Relaxed structures from a DFT study of Cu on Hf's site in HfO2 (P21/c)

They can include metastable forms and reference structures, such as a clean host or a free molecule. Learned potentials proposed many of the starting structures, and made any amorphous part.

A periodic cell (CuHf23O48, charge -3), relaxed in r2SCAN:
72
Lattice="5.9776 -5.1817 -5.2301 5.9776 5.1817 -5.2301 3.3847 0 10.4407" pbc="T T T"
O 8.424 0.83 -7.011
Hf 10.248 -0.2 -6.795
Hf 7.308 -2.838 -6.266
Hf 7.29 2.38 -6.313
O 9.016 -1.688 -6.041
O 10.863 1.215 -5.287
O 6.16 3.87 -5.207
O 11.349 -1.265 -5.08
O 6.225 -1.231 -5.108
O 8.032 -3.37 -4.434
O 8.039 1.736 -4.42
Hf 9.721 -2.368 -4.165
Hf 4.707 -2.454 -4.113
Hf 9.793 2.799 -4.13
Hf 6.865 0.219 -3.713
Hf 11.972 0.216 -3.682
O 8.605 -0.834 -3.413
O 5.301 1.275 -2.759
O 10.394 1.339 -2.706
O 5.106 -3.737 -2.581
O 5.85 -1.321 -2.509
O 10.89 -1.322 -2.474
O 5.644 3.714 -2.429
O 2.54 0.877 -1.834
O 7.609 0.876 -1.802
O 12.693 0.86 -1.793
O 7.639 -4.285 -1.61
Hf 4.239 -0.242 -1.554
Hf 9.318 -0.214 -1.512
Hf 14.462 -0.19 -1.514
Hf 6.425 -2.861 -1.116
Hf 6.408 2.371 -1.089
O 3.06 -1.746 -0.823
O 8.154 -1.706 -0.792
O 8.136 3.435 -0.792
O 4.86 1.244 -0.129
O 9.96 1.262 -0.109
O 5.357 -1.254 0.102
O 10.463 -1.243 0.127
Cu 1.401 0.002 0.78
O 7.166 1.725 0.83
O 12.257 1.747 0.823
O 7.146 -3.411 0.886
Hf 8.892 -2.381 1.086
Hf 8.886 2.819 1.081
Hf 5.988 0.206 1.532
Hf 11.108 0.227 1.536
O 7.74 -0.841 1.798
O 12.81 -0.846 1.768
O 7.726 4.326 1.811
O 2.749 -0.931 1.858
O 9.58 -3.88 2.45
O 4.442 1.344 2.485
O 9.525 1.35 2.493
O 10.01 -1.353 2.729
O 5.038 -1.347 2.73
O 10.061 3.85 2.692
O 6.755 0.89 3.414
Hf 3.262 -0.204 3.659
Hf 8.459 -0.229 3.71
Hf 5.577 2.378 4.14
Hf 5.577 -2.787 4.151
O 7.248 -1.665 4.431
O 7.25 3.497 4.417
O 8.932 -3.764 4.945
O 4.037 1.276 5.11
O 9.111 1.251 5.096
O 4.465 -1.248 5.331
O 6.346 1.727 6.021
Hf 8.064 2.858 6.317
Hf 5.173 0.213 6.724
O 6.881 -0.891 7.019

A periodic cell (CuHf23O48, charge -1), relaxed in r2SCAN:
72
Lattice="5.9776 -5.1817 -5.2301 5.9776 5.1817 -5.2301 3.3847 0 10.4407" pbc="T T T"
O 8.432 0.813 -7.011
Hf 10.263 -0.185 -6.796
Hf 7.345 -2.77 -6.334
Hf 7.312 2.343 -6.323
O 9.035 -1.716 -6.027
O 10.831 1.257 -5.278
O 6.22 -1.276 -5.118
O 11.358 -1.237 -5.087
O 6.239 3.891 -5.114
O 8.048 -3.39 -4.401
O 8.036 1.746 -4.4
Hf 9.764 2.812 -4.16
Hf 4.678 -2.416 -4.085
Hf 9.8 -2.351 -4.143
Hf 4.669 2.824 -4.085
Hf 6.876 0.2 -3.707
Hf 11.981 0.239 -3.686
O 8.619 -0.85 -3.429
O 5.298 1.272 -2.746
O 10.414 1.351 -2.705
O 5.105 -3.736 -2.596
O 5.83 -1.318 -2.512
O 10.919 -1.324 -2.484
O 5.66 3.718 -2.432
O 2.506 0.851 -1.792
O 7.607 0.855 -1.808
O 12.729 0.853 -1.775
O 7.572 -4.315 -1.614
Hf 14.442 -0.237 -1.559
Hf 4.238 -0.227 -1.536
Hf 9.326 -0.219 -1.522
Hf 6.412 -2.836 -1.107
Hf 6.429 2.369 -1.099
O 8.18 3.415 -0.86
O 3.055 -1.756 -0.84
O 8.16 -1.718 -0.809
O 4.863 1.264 -0.119
O 9.972 1.254 -0.114
O 10.474 -1.253 0.112
O 5.348 -1.234 0.102
Cu 1.223 0.163 0.821
O 7.162 1.741 0.831
O 12.28 1.733 0.803
O 7.135 -3.39 0.884
Hf 8.879 -2.372 1.076
Hf 8.898 2.804 1.06
Hf 5.987 0.217 1.529
Hf 11.116 0.218 1.521
O 2.646 -0.715 1.655
O 12.816 -0.862 1.777
O 7.721 -0.841 1.798
O 7.741 4.336 1.777
O 9.558 -3.845 2.484
O 9.529 1.339 2.484
O 4.444 1.368 2.505
O 4.863 -1.326 2.693
O 10.023 -1.333 2.714
O 10.043 3.835 2.715
O 6.726 0.84 3.445
Hf 8.457 -0.227 3.699
Hf 3.239 -0.148 3.655
Hf 5.556 -2.788 4.142
Hf 5.578 2.372 4.158
O 7.317 -1.772 4.391
O 7.327 3.435 4.413
O 9.223 -3.995 5.106
O 9.124 1.245 5.101
O 4.006 1.259 5.112
O 4.494 -1.253 5.335
O 6.317 1.731 6.053
Hf 5.146 0.206 6.737
O 6.876 -0.884 7.012

A periodic cell (CuHf23O48, charge -1, atomic moments summing to 1.9 μB), relaxed in r2SCAN:
72
Lattice="5.9776 -5.1817 -5.2301 5.9776 5.1817 -5.2301 3.3847 0 10.4407" pbc="T T T"
O 8.472 0.871 -7.021
Hf 10.203 -0.222 -6.765
Hf 7.277 -2.856 -6.296
Hf 7.291 2.409 -6.308
O 9.004 -1.744 -6.019
O 10.844 1.251 -5.356
O 11.315 -1.269 -5.116
O 6.216 -1.224 -5.111
O 6.208 3.98 -5.131
O 7.974 -3.491 -4.404
O 8.031 1.74 -4.416
Hf 9.756 2.812 -4.154
Hf 9.698 -2.412 -4.145
Hf 6.862 0.228 -3.708
Hf 11.973 0.204 -3.716
O 8.579 -0.861 -3.426
O 5.319 -3.875 -2.73
O 5.302 1.35 -2.734
O 10.396 1.334 -2.749
O 5.797 -1.339 -2.505
O 10.885 -1.339 -2.503
O 5.806 3.836 -2.49
O 7.647 -4.305 -1.765
O 2.507 0.859 -1.822
O 7.608 0.868 -1.807
O 12.702 0.87 -1.84
Hf 4.216 -0.223 -1.541
Hf 9.328 -0.216 -1.535
Hf 14.464 -0.179 -1.533
Hf 6.427 -2.815 -1.116
Hf 6.437 2.376 -1.085
O 3.055 -1.731 -0.815
O 8.159 -1.726 -0.822
O 8.161 3.458 -0.807
O 4.868 1.246 -0.123
O 9.979 1.256 -0.126
O 5.363 -1.262 0.104
O 10.467 -1.251 0.113
O 7.183 -3.474 0.781
O 7.185 1.717 0.801
O 12.291 1.714 0.797
Hf 8.901 -2.38 1.07
Hf 8.899 2.819 1.083
Hf 6.006 0.216 1.512
Hf 11.115 0.219 1.53
Cu 1.002 0.132 1.745
O 2.673 -0.859 1.827
O 7.722 -0.878 1.796
O 12.819 -0.884 1.817
O 7.713 4.307 1.797
O 9.578 -3.868 2.427
O 4.448 1.328 2.485
O 9.548 1.339 2.487
O 4.944 -1.342 2.723
O 10.019 -1.349 2.725
O 10.041 3.849 2.705
O 6.761 0.89 3.394
Hf 3.379 -0.227 3.697
Hf 8.466 -0.22 3.697
Hf 5.582 -2.814 4.138
Hf 5.593 2.383 4.129
O 7.252 -1.678 4.418
O 7.286 3.499 4.415
O 8.972 -3.781 4.925
O 4.027 1.263 5.082
O 9.114 1.279 5.093
O 4.492 -1.255 5.334
O 6.346 1.73 6.006
Hf 8.082 -2.428 6.284
Hf 8.076 2.868 6.29
Hf 5.185 0.219 6.721
O 6.881 -0.887 7.017

A periodic cell (CuHf23O48, charge +1), relaxed in r2SCAN:
72
Lattice="5.9776 -5.1817 -5.2301 5.9776 5.1817 -5.2301 3.3847 0 10.4407" pbc="T T T"
O 8.473 0.92 -7.017
Hf 10.242 -0.221 -6.822
Hf 7.343 -2.722 -6.377
Hf 7.32 2.4 -6.283
O 9.028 -1.69 -6.012
O 10.845 1.238 -5.318
O 11.362 -1.268 -5.09
O 6.194 -1.223 -5.135
O 6.181 3.987 -5.086
O 7.937 -3.282 -4.39
O 8.044 1.834 -4.318
Hf 9.885 2.627 -4.223
Hf 9.787 -2.355 -4.137
Hf 4.673 2.826 -4.083
Hf 6.886 0.213 -3.706
Hf 12.034 0.159 -3.716
O 8.649 -0.81 -3.455
O 5.312 1.254 -2.747
O 10.476 1.273 -2.721
O 5.221 -3.767 -2.638
O 10.934 -1.37 -2.502
O 5.842 -1.31 -2.535
O 5.614 3.68 -2.408
O 12.791 0.877 -1.86
O 7.661 -4.492 -1.783
O 7.618 0.823 -1.781
O 2.529 0.899 -1.792
Hf 14.462 -0.251 -1.572
Hf 4.248 -0.206 -1.532
Hf 9.341 -0.237 -1.54
Hf 6.412 -2.792 -1.168
Hf 6.454 2.362 -1.1
O 8.202 -1.824 -0.907
O 8.225 3.411 -0.84
O 3.003 -1.592 -0.617
O 4.869 1.239 -0.105
O 10.004 1.241 -0.125
O 5.426 -1.312 0.046
O 10.454 -1.274 0.11
O 7.219 -3.549 0.673
O 7.187 1.713 0.823
O 12.326 1.68 0.755
Cu 0.962 0.39 0.885
Hf 8.886 -2.398 1.048
Hf 8.923 2.764 1.068
Hf 6.011 0.217 1.497
Hf 11.107 0.219 1.526
O 7.684 -0.925 1.789
O 12.786 -0.877 1.796
O 7.768 4.28 1.784
O 1.876 -0.248 2.317
O 9.581 -3.841 2.446
O 4.402 1.298 2.494
O 9.524 1.328 2.487
O 4.725 -1.364 2.597
O 10.015 -1.305 2.703
O 10.071 3.833 2.728
O 6.705 0.822 3.405
Hf 8.463 -0.206 3.695
Hf 3.493 -0.234 3.81
Hf 5.616 -2.859 4.144
Hf 5.608 2.378 4.148
O 7.28 -1.722 4.409
O 7.312 3.449 4.408
O 9.142 -3.887 4.99
O 4.051 1.233 5.125
O 9.164 1.296 5.096
O 4.56 -1.273 5.332
O 6.355 1.7 6.03
Hf 8.063 -2.392 6.331
Hf 5.186 0.218 6.774
O 6.849 -0.946 7.095

A periodic cell (CuHf23O48, charge +1, atomic moments summing to 1.9 μB), relaxed in r2SCAN:
72
Lattice="5.9776 -5.1817 -5.2301 5.9776 5.1817 -5.2301 3.3847 0 10.4407" pbc="T T T"
O 8.486 0.922 -7.025
Hf 10.239 -0.23 -6.826
Hf 7.322 -2.748 -6.363
Hf 7.309 2.406 -6.292
O 9.029 -1.691 -6.032
O 10.837 1.242 -5.324
O 11.365 -1.263 -5.111
O 6.205 -1.236 -5.125
O 6.184 3.952 -5.139
O 7.985 -3.337 -4.426
O 8.037 1.831 -4.32
Hf 9.781 -2.362 -4.157
Hf 9.877 2.621 -4.222
Hf 6.877 0.214 -3.707
Hf 12.032 0.154 -3.717
O 8.627 -0.836 -3.455
O 5.31 1.265 -2.746
O 10.461 1.263 -2.728
O 5.27 -3.781 -2.641
O 10.927 -1.37 -2.511
O 5.832 -1.306 -2.529
O 5.654 3.698 -2.435
O 12.774 0.87 -1.867
O 7.621 0.826 -1.785
O 2.529 0.896 -1.798
O 7.717 -4.431 -1.721
Hf 14.468 -0.235 -1.57
Hf 4.238 -0.203 -1.534
Hf 9.343 -0.242 -1.543
Hf 6.393 -2.76 -1.146
Hf 6.453 2.362 -1.105
O 8.193 -1.823 -0.9
O 8.224 3.426 -0.837
O 3.003 -1.599 -0.622
O 4.874 1.243 -0.109
O 10.002 1.238 -0.128
O 5.414 -1.304 0.055
O 10.452 -1.276 0.108
O 7.207 -3.536 0.689
O 7.189 1.715 0.817
O 12.32 1.679 0.758
Cu 0.853 0.359 0.97
Hf 8.89 -2.4 1.056
Hf 8.925 2.763 1.075
Hf 6.014 0.225 1.499
Hf 11.111 0.214 1.527
O 7.685 -0.923 1.786
O 12.8 -0.877 1.787
O 7.768 4.283 1.778
O 9.585 -3.848 2.445
O 1.915 -0.145 2.398
O 4.411 1.292 2.497
O 9.529 1.325 2.487
O 4.731 -1.375 2.602
O 10.013 -1.313 2.706
O 10.071 3.832 2.711
O 6.713 0.828 3.4
Hf 8.46 -0.215 3.695
Hf 3.536 -0.25 3.842
Hf 5.621 -2.87 4.142
Hf 5.611 2.383 4.143
O 7.263 -1.705 4.412
O 7.298 3.461 4.4
O 9.063 -3.848 4.971
O 4.061 1.235 5.135
O 9.161 1.276 5.092
O 4.571 -1.284 5.34
O 6.366 1.697 6.022
Hf 8.066 -2.408 6.317
Hf 8.063 2.826 6.334
Hf 5.197 0.217 6.775
O 6.853 -0.947 7.094

A periodic cell (CuHf23O48, charge +3), relaxed in r2SCAN:
72
Lattice="5.9776 -5.1817 -5.2301 5.9776 5.1817 -5.2301 3.3847 0 10.4407" pbc="T T T"
O 8.584 0.972 -7.1
Hf 10.259 -0.284 -6.78
Hf 7.368 -2.769 -6.32
O 9.011 -1.638 -5.958
O 10.859 1.254 -5.324
O 6.197 -1.287 -5.099
O 11.386 -1.25 -5.086
O 6.321 3.818 -5.135
O 8.238 -3.51 -4.544
O 8.106 1.655 -4.495
Hf 9.856 2.564 -4.15
Hf 9.859 -2.34 -4.108
Hf 4.645 2.766 -4.033
Hf 6.919 0.155 -3.704
Hf 12.069 0.167 -3.69
Cu 6.818 -4.101 -3.638
O 8.616 -0.93 -3.354
O 5.258 -3.848 -2.667
O 5.327 1.215 -2.739
O 10.505 1.289 -2.711
O 5.82 -1.338 -2.505
O 10.973 -1.327 -2.459
O 5.687 3.691 -2.443
O 7.684 -4.192 -2.025
O 7.692 0.918 -1.867
O 2.603 0.977 -1.872
O 12.834 0.961 -1.852
Hf 9.352 -0.236 -1.502
Hf 14.478 -0.175 -1.543
Hf 4.286 -0.108 -1.537
Hf 6.455 -2.769 -1.07
Hf 6.503 2.375 -1.096
O 8.15 3.563 -0.828
O 8.123 -1.656 -0.73
O 2.686 -1.335 -0.34
O 4.938 1.27 -0.102
O 9.999 1.267 -0.131
O 5.231 -1.33 0.048
O 10.481 -1.277 0.129
O 1.626 -0.857 0.611
O 7.278 -3.588 0.682
O 12.33 1.647 0.72
O 7.244 1.672 0.788
Hf 8.907 -2.373 1.106
Hf 8.925 2.794 1.073
Hf 6.002 0.235 1.521
Hf 11.145 0.19 1.505
O 7.585 -1.019 1.884
O 12.779 -0.961 1.852
O 7.754 4.261 1.867
O 9.591 -3.869 2.52
O 4.454 1.342 2.525
O 9.55 1.283 2.468
O 4.561 -1.299 2.623
O 10.004 -1.326 2.726
O 10.052 3.806 2.746
O 6.766 0.893 3.361
Hf 8.436 -0.257 3.704
Hf 3.378 -0.091 3.815
Hf 10.608 2.22 4.044
Hf 5.566 -2.814 4.161
Hf 5.662 2.391 4.165
O 7.191 -1.621 4.529
O 7.426 3.482 4.509
O 9.144 1.218 5.083
O 4.055 1.286 5.145
O 9.212 -3.889 5.188
O 4.507 -1.239 5.341
O 6.397 1.622 6
Hf 7.986 -2.35 6.328
Hf 5.168 0.2 6.795
O 6.757 -1.052 7.272

A periodic cell (CuHf23O48, charge -2, atomic moments summing to 1 μB), relaxed in r2SCAN:
72
Lattice="5.9776 -5.1817 -5.2301 5.9776 5.1817 -5.2301 3.3847 0 10.4407" pbc="T T T"
O 8.432 0.827 -7.014
Hf 10.254 -0.19 -6.793
Hf 7.336 -2.798 -6.305
Hf 7.297 2.361 -6.315
O 9.031 -1.701 -6.045
O 10.842 1.242 -5.284
O 6.199 3.862 -5.157
O 6.227 -1.261 -5.113
O 11.357 -1.245 -5.091
O 8.062 -3.37 -4.424
O 8.034 1.742 -4.406
Hf 9.758 -2.356 -4.155
Hf 4.7 -2.441 -4.103
Hf 9.764 2.822 -4.142
Hf 6.871 0.207 -3.71
Hf 11.972 0.23 -3.688
O 8.617 -0.833 -3.422
O 5.296 1.275 -2.752
O 10.404 1.35 -2.703
O 5.116 -3.743 -2.593
O 5.837 -1.323 -2.512
O 10.906 -1.321 -2.478
O 5.657 3.717 -2.435
O 2.515 0.855 -1.807
O 7.605 0.866 -1.805
O 12.718 0.858 -1.785
O 7.616 -4.288 -1.629
Hf 4.234 -0.239 -1.543
Hf 9.322 -0.214 -1.519
Hf 14.45 -0.221 -1.537
Hf 6.418 -2.845 -1.107
Hf 6.419 2.371 -1.095
O 3.051 -1.749 -0.828
O 8.155 -1.709 -0.8
O 8.164 3.424 -0.833
O 4.866 1.253 -0.127
O 9.971 1.259 -0.111
O 5.349 -1.242 0.104
O 10.469 -1.249 0.119
O 7.166 1.735 0.831
O 12.278 1.734 0.807
O 7.142 -3.404 0.878
Cu 1.204 0.132 0.91
Hf 8.885 -2.377 1.08
Hf 8.892 2.813 1.069
Hf 5.989 0.214 1.529
Hf 11.115 0.223 1.528
O 2.679 -0.8 1.738
O 12.816 -0.856 1.769
O 7.729 -0.844 1.797
O 7.731 4.332 1.789
O 9.565 -3.857 2.472
O 9.525 1.344 2.487
O 4.448 1.36 2.494
O 4.939 -1.336 2.714
O 10.02 -1.341 2.721
O 10.044 3.842 2.705
O 6.738 0.858 3.433
Hf 3.258 -0.177 3.65
Hf 8.459 -0.231 3.703
Hf 5.567 -2.79 4.143
Hf 5.573 2.373 4.147
O 7.3 -1.742 4.401
O 7.287 3.462 4.407
O 9.12 -3.923 5.065
O 9.115 1.237 5.098
O 4.017 1.264 5.109
O 4.486 -1.252 5.334
O 6.326 1.726 6.037
Hf 8.058 2.835 6.331
Hf 5.158 0.208 6.732
O 6.877 -0.892 7.014

A periodic cell (CuHf23O48, atomic moments summing to 1 μB), relaxed in r2SCAN:
72
Lattice="5.9776 -5.1817 -5.2301 5.9776 5.1817 -5.2301 3.3847 0 10.4407" pbc="T T T"
O 8.493 0.893 -7.032
Hf 10.193 -0.242 -6.755
Hf 7.274 -2.848 -6.306
Hf 7.302 2.402 -6.314
O 9.001 -1.741 -6.009
O 10.832 1.271 -5.379
O 11.313 -1.266 -5.114
O 6.207 -1.208 -5.12
O 6.213 4.041 -5.064
O 7.967 -3.474 -4.397
O 8.03 1.745 -4.413
Hf 9.751 2.799 -4.168
Hf 9.708 -2.414 -4.135
Hf 6.865 0.225 -3.707
Hf 11.974 0.197 -3.721
O 8.583 -0.86 -3.428
O 5.398 -3.936 -2.789
O 10.397 1.332 -2.761
O 5.302 1.337 -2.729
O 5.778 -1.362 -2.514
O 10.894 -1.336 -2.504
O 5.796 3.811 -2.475
O 12.707 0.886 -1.859
O 7.615 -4.342 -1.77
O 2.507 0.867 -1.82
O 7.606 0.856 -1.805
Hf 4.21 -0.217 -1.543
Hf 9.333 -0.215 -1.539
Hf 14.462 -0.157 -1.534
Hf 6.429 -2.793 -1.115
Hf 6.447 2.362 -1.074
O 3.047 -1.719 -0.802
O 8.164 -1.738 -0.833
O 8.166 3.455 -0.806
O 4.869 1.244 -0.114
O 9.984 1.255 -0.128
O 5.367 -1.268 0.101
O 10.469 -1.253 0.11
O 7.2 -3.501 0.744
O 7.19 1.711 0.806
O 12.306 1.699 0.781
Hf 8.911 -2.378 1.068
Hf 8.898 2.818 1.093
Hf 6.004 0.219 1.512
Hf 11.117 0.214 1.523
O 7.708 -0.898 1.799
O 12.812 -0.897 1.834
O 2.638 -0.824 1.828
Cu 0.999 0.109 1.787
O 7.712 4.307 1.8
O 9.58 -3.865 2.419
O 4.442 1.328 2.495
O 9.558 1.333 2.485
O 4.892 -1.338 2.713
O 10.02 -1.341 2.721
O 10.032 3.851 2.733
O 6.762 0.894 3.388
Hf 3.393 -0.226 3.723
Hf 8.466 -0.211 3.69
Hf 5.574 -2.818 4.136
Hf 5.601 2.387 4.129
O 7.234 -1.662 4.42
O 7.314 3.504 4.424
O 8.968 -3.755 4.903
O 4.032 1.264 5.078
O 9.122 1.303 5.091
O 4.492 -1.258 5.346
O 6.347 1.728 6.004
Hf 8.075 -2.417 6.255
Hf 8.069 2.858 6.305
Hf 5.186 0.22 6.726
O 6.871 -0.895 7.024

A periodic cell (CuHf23O48, charge +2, atomic moments summing to 0.9 μB), relaxed in r2SCAN:
72
Lattice="5.9776 -5.1817 -5.2301 5.9776 5.1817 -5.2301 3.3847 0 10.4407" pbc="T T T"
O 8.493 0.946 -7.029
Hf 10.241 -0.219 -6.826
Hf 7.341 -2.707 -6.389
Hf 7.332 2.407 -6.283
O 9.031 -1.685 -6.006
O 10.832 1.248 -5.329
O 11.358 -1.271 -5.1
O 6.192 -1.219 -5.132
O 6.162 4.02 -5.08
O 7.918 -3.306 -4.393
O 8.036 1.838 -4.311
Hf 9.876 2.624 -4.216
Hf 9.794 -2.358 -4.135
Hf 6.882 0.219 -3.703
Hf 12.038 0.154 -3.73
O 8.635 -0.827 -3.457
O 5.307 1.271 -2.74
O 10.479 1.257 -2.73
O 5.27 -3.781 -2.649
O 10.932 -1.379 -2.516
O 5.816 -1.293 -2.532
O 5.668 3.711 -2.43
O 7.734 -4.458 -1.885
O 12.806 0.889 -1.893
O 7.624 0.827 -1.782
O 2.525 0.92 -1.797
Hf 4.226 -0.19 -1.519
Hf 9.345 -0.242 -1.548
Hf 6.381 -2.749 -1.161
Hf 6.454 2.356 -1.1
O 8.195 -1.844 -0.932
O 8.208 3.458 -0.844
O 2.978 -1.551 -0.572
O 4.869 1.248 -0.104
O 10.01 1.243 -0.134
O 5.419 -1.312 0.047
O 10.443 -1.28 0.102
O 7.23 -3.588 0.62
O 12.347 1.656 0.742
O 7.196 1.703 0.805
Cu 0.888 0.408 0.878
Hf 8.881 -2.407 1.038
Hf 8.927 2.753 1.071
Hf 6.013 0.22 1.492
Hf 11.107 0.216 1.519
O 7.673 -0.948 1.784
O 12.785 -0.892 1.813
O 7.764 4.262 1.78
O 1.879 -0.197 2.297
O 9.575 -3.835 2.439
O 4.395 1.279 2.487
O 9.532 1.324 2.48
O 4.734 -1.381 2.606
O 10.014 -1.298 2.699
O 10.066 3.833 2.733
O 6.707 0.822 3.394
Hf 8.479 4.924 3.637
Hf 8.46 -0.205 3.689
Hf 3.557 -0.266 3.841
Hf 5.634 -2.88 4.141
Hf 5.612 2.375 4.145
O 7.28 -1.714 4.422
O 7.311 3.451 4.408
O 9.143 -3.881 4.98
O 4.062 1.225 5.123
O 9.171 1.309 5.09
O 4.572 -1.287 5.34
O 6.364 1.689 6.022
Hf 8.051 -2.376 6.334
Hf 8.051 2.825 6.354
Hf 5.183 0.225 6.785
O 6.828 -0.96 7.12

A periodic cell (CuHf23O48, charge +3), relaxed in r2SCAN:
72
Lattice="5.9776 -5.1817 -5.2301 5.9776 5.1817 -5.2301 3.3847 0 10.4407" pbc="T T T"
O 8.447 0.835 -6.993
Hf 10.151 -0.227 -6.713
Hf 7.299 2.344 -6.283
O 9 -1.808 -5.896
O 10.813 1.252 -5.325
O 6.22 -1.252 -5.127
O 11.356 -1.245 -5.083
O 6.148 4.015 -4.952
O 6.992 -3.789 -4.567
O 8.029 1.687 -4.392
Hf 9.944 -2.308 -4.082
Hf 9.737 2.76 -4.146
Hf 6.866 0.172 -3.692
Hf 12.01 0.24 -3.683
O 8.566 -0.992 -3.398
O 5.182 -3.938 -2.69
O 5.293 1.301 -2.689
O 10.431 1.316 -2.714
O 5.741 -1.367 -2.494
O 10.948 -1.325 -2.49
O 5.79 3.77 -2.427
O 7.536 -4.349 -1.931
O 7.626 0.822 -1.807
O 2.488 0.903 -1.784
O 12.793 0.93 -1.824
Hf 14.424 -0.261 -1.55
Hf 4.174 -0.215 -1.49
Hf 9.337 -0.245 -1.515
Hf 6.38 -2.814 -1.108
Hf 6.479 2.288 -1.046
O 8.132 -1.765 -0.835
O 3.012 -1.738 -0.775
O 8.133 3.452 -0.779
O 9.98 1.239 -0.109
O 4.829 1.253 -0.066
O 5.337 -1.286 0.122
O 10.451 -1.276 0.104
O 7.209 -3.54 0.708
O 7.176 1.673 0.826
O 12.321 1.669 0.796
Hf 8.87 -2.387 1.047
Hf 8.894 2.773 1.107
Hf 5.974 0.176 1.542
Hf 11.104 0.203 1.516
O 2.607 -0.855 1.826
O 7.665 -0.935 1.832
Cu 0.808 -0.121 1.813
O 7.711 4.27 1.849
O 12.77 -0.971 1.901
O 9.538 -3.846 2.465
O 4.396 1.35 2.51
O 9.547 1.314 2.503
O 4.839 -1.323 2.746
O 10.005 -1.311 2.682
O 10.018 3.834 2.793
O 6.724 0.861 3.417
Hf 3.329 -0.233 3.733
Hf 8.436 -0.203 3.703
Hf 10.687 -2.716 3.968
Hf 5.557 -2.814 4.168
Hf 5.563 2.35 4.162
O 7.259 -1.698 4.469
O 7.303 3.455 4.456
O 9.137 -3.791 5.049
O 3.984 1.234 5.098
O 9.098 1.273 5.129
O 4.473 -1.286 5.376
O 6.294 1.681 6.031
Hf 8.003 2.764 6.349
Hf 8.008 -2.35 6.35
Hf 5.109 0.194 6.758
O 6.816 -0.895 7.075

A periodic cell (CuHf23O48, charge +3), relaxed in r2SCAN:
72
Lattice="5.9776 -5.1817 -5.2301 5.9776 5.1817 -5.2301 3.3847 0 10.4407" pbc="T T T"
O 8.553 0.829 -7.071
Hf 10.259 -0.262 -6.783
Hf 7.401 2.25 -6.407
Hf 7.329 -2.808 -6.321
O 9.028 -1.781 -6.031
O 10.81 1.273 -5.383
O 11.333 -1.267 -5.178
O 6.185 -1.264 -5.117
O 6.134 5.068 -4.976
O 7.995 1.778 -4.433
O 7.907 -3.364 -4.283
Hf 9.716 2.816 -4.155
Hf 9.783 -2.414 -4.123
Hf 11.916 0.224 -3.789
Hf 6.87 0.208 -3.709
O 8.61 -0.849 -3.481
O 10.377 1.336 -2.781
O 5.42 -3.882 -2.749
O 5.276 1.337 -2.715
O 5.886 3.822 -2.589
O 5.751 -1.318 -2.498
O 10.92 -1.345 -2.539
O 12.668 0.861 -1.9
O 7.603 0.832 -1.834
O 2.485 0.87 -1.79
O 7.6 -4.367 -1.667
Hf 14.333 -0.228 -1.746
Hf 9.339 -0.22 -1.565
Hf 4.203 -0.198 -1.499
Hf 6.416 -2.736 -1.079
Hf 6.484 2.348 -1.087
O 3.011 -1.712 -0.799
O 8.17 -1.73 -0.837
O 8.213 3.392 -0.845
O 9.999 1.227 -0.147
O 4.861 1.25 -0.091
O 5.343 -1.269 0.117
O 10.499 -1.289 0.076
O 7.193 -3.488 0.746
O 7.195 1.683 0.789
O 12.316 1.673 0.786
Hf 8.911 -2.385 1.059
Hf 8.913 2.738 1.062
Hf 6.01 0.199 1.527
Hf 11.132 0.156 1.475
O 7.688 4.283 1.7
O 7.715 -0.913 1.81
O 12.831 -0.948 1.838
O 2.633 -0.725 1.824
Cu 1.022 0.272 1.902
O 9.532 -3.877 2.467
O 4.448 1.332 2.524
O 9.595 1.259 2.452
O 10.054 -1.373 2.709
O 4.881 -1.338 2.723
O 9.997 3.791 2.786
O 6.765 0.859 3.417
Hf 8.472 -0.236 3.673
Hf 3.412 -0.244 3.759
Hf 5.565 -2.825 4.125
Hf 5.583 2.367 4.112
O 7.307 -1.773 4.415
O 7.42 3.427 4.436
O 9.001 -3.98 5.007
O 4.038 1.244 5.107
O 9.152 1.332 5.077
O 4.507 -1.287 5.369
O 6.307 1.694 6.042
Hf 7.998 -2.352 6.325
Hf 7.951 2.731 6.316
Hf 5.12 0.186 6.769
O 6.83 -0.893 7.051

A periodic cell (CuHf23O48, charge -3), relaxed in r2SCAN:
72
Lattice="5.9776 -5.1817 -5.2301 5.9776 5.1817 -5.2301 3.3847 0 10.4407" pbc="T T T"
O 8.442 0.847 -7.036
Hf 10.265 -0.178 -6.822
Hf 7.338 -2.819 -6.292
Hf 7.307 2.405 -6.33
O 9.045 -1.682 -6.078
O 10.888 1.231 -5.319
O 6.18 3.886 -5.228
O 6.245 -1.214 -5.136
O 11.366 -1.247 -5.109
O 8.039 -3.327 -4.452
O 8.056 1.75 -4.447
Hf 9.734 -2.354 -4.187
Hf 9.808 2.821 -4.164
Hf 6.882 0.24 -3.739
Hf 11.993 0.233 -3.711
O 8.63 -0.802 -3.446
O 5.316 1.298 -2.78
O 10.417 1.358 -2.735
O 5.13 -3.727 -2.618
O 5.867 -1.307 -2.538
O 10.907 -1.305 -2.502
O 5.672 3.741 -2.461
O 2.546 0.88 -1.846
O 7.623 0.891 -1.825
O 12.717 0.884 -1.827
O 7.652 -4.274 -1.687
Hf 4.254 -0.231 -1.576
Hf 9.337 -0.193 -1.541
Hf 14.478 -0.178 -1.54
Hf 6.451 -2.847 -1.149
Hf 6.422 2.392 -1.116
O 3.081 -1.734 -0.852
O 8.179 -1.695 -0.827
O 8.155 3.454 -0.822
O 4.878 1.261 -0.157
O 9.981 1.281 -0.136
O 5.38 -1.237 0.076
O 10.481 -1.224 0.099
O 7.176 -3.406 0.84
O 7.184 1.743 0.801
O 12.279 1.764 0.792
Cu 1.26 0.079 1.044
Hf 8.916 -2.365 1.056
Hf 8.905 2.837 1.053
Hf 6.008 0.224 1.503
Hf 11.128 0.245 1.514
O 12.83 -0.828 1.739
O 2.772 -0.919 1.825
O 7.759 -0.828 1.768
O 7.744 4.341 1.783
O 9.599 -3.859 2.423
O 4.464 1.359 2.459
O 9.541 1.368 2.466
O 5.056 -1.325 2.709
O 10.036 -1.332 2.703
O 10.075 3.869 2.667
O 6.776 0.905 3.387
Hf 3.289 -0.193 3.629
Hf 8.483 -0.209 3.681
Hf 5.599 -2.771 4.123
Hf 5.593 2.393 4.111
O 7.278 -1.656 4.401
O 7.264 3.515 4.386
O 8.974 -3.772 4.929
O 4.047 1.293 5.078
O 9.124 1.265 5.072
O 4.487 -1.23 5.307
O 6.357 1.746 5.997
Hf 8.114 -2.439 6.294
Hf 8.085 2.877 6.283
Hf 5.192 0.229 6.698
O 6.902 -0.871 6.99
